Relaxed structures: IrRh3Cu3

One point defect at a time was put into IrRh3Cu3: Cu vacancy; Rh vacancy; Ir vacancy. The perfect cell has 28 atoms. Its lattice was held, and the atoms relaxed.

A neutral Cu vacancy in IrRh3Cu3 (P63/m), 28-atom cell, relaxed in r2SCAN:
27
Lattice="6.9604 0 0 -3.4802 6.0279 0 0 0 8.6714" pbc="T T T"
Cu 5.536 0.259 1.088
Cu 0.943 1.109 1.094
Ir 3.473 2.003 1.093
Rh -0.992 2.852 1.095
Rh 1.513 3.753 1.092
Cu 3.976 4.662 1.096
Rh -0.535 5.466 1.113
Rh 3.997 0.556 3.252
Cu -0.463 1.338 3.252
Rh 1.959 2.26 3.252
Rh 4.484 3.199 3.252
Ir -0.01 4.028 3.252
Cu 2.569 4.914 3.252
Cu 5.536 0.259 5.416
Cu 0.943 1.109 5.41
Ir 3.473 2.003 5.411
Rh -0.992 2.852 5.408
Rh 1.513 3.753 5.412
Cu 3.976 4.662 5.407
Rh -0.535 5.466 5.391
Rh 3.981 0.565 7.587
Cu -0.495 1.373 7.587
Rh 1.969 2.29 7.587
Rh 4.469 3.176 7.587
Ir -0.006 4.025 7.587
Cu 2.535 4.922 7.587
Cu -2.053 5.769 7.587

A neutral Rh vacancy in IrRh3Cu3 (P63/m), 28-atom cell, relaxed in r2SCAN:
27
Lattice="6.9604 0 0 -3.4802 6.0279 0 0 0 8.6714" pbc="T T T"
Cu 5.529 0.265 1.092
Cu 0.929 1.113 1.091
Ir 3.486 2.02 1.103
Rh 1.514 3.73 1.097
Cu 3.964 4.648 1.116
Rh -0.519 5.461 1.109
Rh -1.051 2.87 1.153
Rh 4.056 0.608 3.252
Cu -0.447 1.382 3.252
Rh 2.059 2.284 3.252
Ir 0.017 4.02 3.252
Cu 2.566 4.887 3.252
Cu -2.036 5.708 3.252
Cu 5.529 0.265 5.412
Cu 0.929 1.113 5.413
Ir 3.486 2.02 5.4
Rh -1.051 2.87 5.35
Rh 1.514 3.73 5.407
Cu 3.964 4.648 5.388
Rh -0.519 5.461 5.395
Rh 3.982 0.562 7.587
Cu -0.509 1.384 7.587
Rh 1.952 2.293 7.587
Rh 4.464 3.176 7.587
Ir -0.026 4.007 7.587
Cu 2.523 4.918 7.587
Cu -2.054 5.768 7.587

A neutral Ir vacancy in IrRh3Cu3 (P63/m), 28-atom cell, relaxed in r2SCAN:
{"group": "P-6", "cell": {"a": 6.96, "c": 8.671}, "sites": [["Cu", "3j", 0.4326, 0.1486, 0], ["Cu", "3k", 0.4394, 0.1489, 0.5], ["Cu", "6l", 0.481, 0.3752, 0.2498], ["Ir", "1b", 0, 0, 0.5], ["Ir", "2h", "1/3", "2/3", 0.2469], ["Rh", "3j", 0.1331, 0.7098, 0], ["Rh", "3k", 0.1421, 0.7155, 0.5], ["Rh", "6l", 0.0462, 0.2384, 0.2477]]}
